Relaxed structures: InGaZnO4

In InGaZnO4, one Ga atom in 4 was replaced by Si, Ge or Cd. All runs used one cell of 28 atoms, in which the atoms and the lattice relaxed.

Si substituting for Ga in InGaZnO4 (R3m), 1 in 4, relaxed in LDA:
{"group": "R3m", "cell": {"a": 6.559, "c": 25.379}, "sites": [["Ga", "9b", 0.1673, 0.3347, 0.5461], ["In", "3a", 0, 0, 0.9957], ["In", "9b", 0.1668, 0.3335, 0.3309], ["O", "3a", 0, 0, 0.1411], ["O", "3a", 0, 0, 0.2842], ["O", "3a", 0, 0, 0.7062], ["O", "3a", 0, 0, 0.8782], ["O", "9b", 0.0011, 0.5006, 0.7047], ["O", "9b", 0.006, 0.503, 0.1375], ["O", "9b", 0.0063, 0.5031, 0.2873], ["O", "9b", 0.0331, 0.5165, 0.8789], ["Si", "3a", 0, 0, 0.2134], ["Zn", "3a", 0, 0, 0.7824], ["Zn", "9b", 0.0027, 0.5013, 0.7809]]}

Ge substituting for Ga in InGaZnO4 (R3m), 1 in 4, relaxed in LDA:
{"group": "R3m", "cell": {"a": 6.594, "c": 25.495}, "sites": [["Ga", "9b", 0.1678, 0.3356, 0.5463], ["Ge", "3a", 0, 0, 0.2128], ["In", "3a", 0, 0, 0.9965], ["In", "9b", 0.1675, 0.335, 0.3313], ["O", "3a", 0, 0, 0.1377], ["O", "3a", 0, 0, 0.2869], ["O", "3a", 0, 0, 0.7059], ["O", "3a", 0, 0, 0.8784], ["O", "9b", 0.0002, 0.5001, 0.7047], ["O", "9b", 0.0024, 0.5012, 0.1368], ["O", "9b", 0.0031, 0.5015, 0.2882], ["O", "9b", 0.0115, 0.5057, 0.8785], ["Zn", "3a", 0, 0, 0.7821], ["Zn", "9b", 0.1679, 0.3358, 0.114]]}

Cd substituting for Ga in InGaZnO4 (R3m), 1 in 4, spin-polarized, relaxed in LDA:
{"group": "R3m", "cell": {"a": 6.644, "c": 25.49}, "sites": [["Cd", "3a", 0, 0, 0.7866], ["Ga", "9b", 0.0002, 0.5001, 0.7866], ["In", "3a", 0, 0, 0.0012], ["In", "9b", 0.0023, 0.5012, 0.0009], ["O", "3a", 0, 0, 0.1216], ["O", "3a", 0, 0, 0.2949], ["O", "3a", 0, 0, 0.7048], ["O", "3a", 0, 0, 0.8719], ["O", "9b", 0, 0.5, 0.2941], ["O", "9b", 0.0019, 0.5009, 0.7101], ["O", "9b", 0.0059, 0.503, 0.8657], ["O", "9b", 0.029, 0.5145, 0.1253], ["Zn", "3a", 0, 0, 0.2182], ["Zn", "9b", 0.0046, 0.5023, 0.2175]]}
